TaNbSi2 (P-6m2)

This crystal was built from TaNbC2 (P3m1; itself made from NbN by substitution) by replacing C by Si.

Method
r2SCAN: meta-GGA DFT (our DFT code), gave the structure
PBEsol: plane-wave DFT (our DFT code), relaxed for itself

Computing times, on virtual CPUs of a shared Intel Xeon (Granite Rapids) server
Method | k-points | One run
r2SCAN (our DFT code) | 11×11×8 | 58 s on 1 CPU
PBEsol (our DFT code) | 11×11×8 | 34 s on 1 CPU
rSCAN (VASP) | 11×11×8 | not given
One run is the wall time to compute the 4-atom cell from scratch, at fixed geometry with those k-points, plus any analysis of its bands, orbitals and charges, which differs between methods.

The plasma energy is the unscreened one, from the bands' slopes on the Fermi surface, which was sampled on a fine grid of its own, and not on the k-mesh. It is not the plasmon's energy, which is shifted by transitions between bands. Among metals that have been measured, Drude fits to optical data mostly come within 10% of such values for simple and noble metals. They are up to about 40% lower for transition metals and their compounds, and lower still for strongly correlated ones. The mean over directions is a root mean square. Spin-orbit coupling can matter with Ta: in tests on metals with 5d elements, it lowered the plasma energy by 5% typically and 17% at most. The product ρλ of resistivity and mean free path follows from the Fermi surface alone, which was sampled on a fine grid of its own, and not on the k-mesh. It assumes one mean free path λ for all electrons, and gives neither ρ nor λ by itself. The smaller it is, the less resistivity a thin film's or wire's surfaces add. As a guide to real films it is rough: among metals that have been measured, fits to resistivity against thickness match it for some, and are larger for most, at times tenfold. The mean over directions is a harmonic one, and can be far from the value in any one direction: here the values in the basal plane and along c differ by a factor of up to 1.6. Spin-orbit coupling can matter with Ta: in tests on W and Pt, it raised ρλ by 10 to 25%.

Structure
The crystal is hexagonal (P-6m2). Its primitive cell in fractional coordinates:
a, b, c = 4.387, 4.387, 4.977 Å; α, β, γ = 90°, 90°, 120°
Si 0.3333 0.6667 0.4425
Si 0.6667 0.3333 0.9425
Nb 0.6667 0.3333 0.4425
Ta 0.3333 0.6667 0.9425

Properties
Property | r2SCAN | PBEsol
Formation energy (eV/atom) | 0.135 | 0.197
Volume per atom (Å³) | 20.74 | 20.38
Drude plasma energy (mean over directions), in eV | 4.74 | 4.75
Resistivity times mean free path, ρλ (mean over directions), in 10⁻¹⁶ Ω m² | 10.7 | 10.5

It has no band gap in r2SCAN, and the states at the Fermi level are mainly Nb d and Ta d.

Stability
At 0 K, PBEsol finds it unstable against strain. In r2SCAN it is unstable against its elements.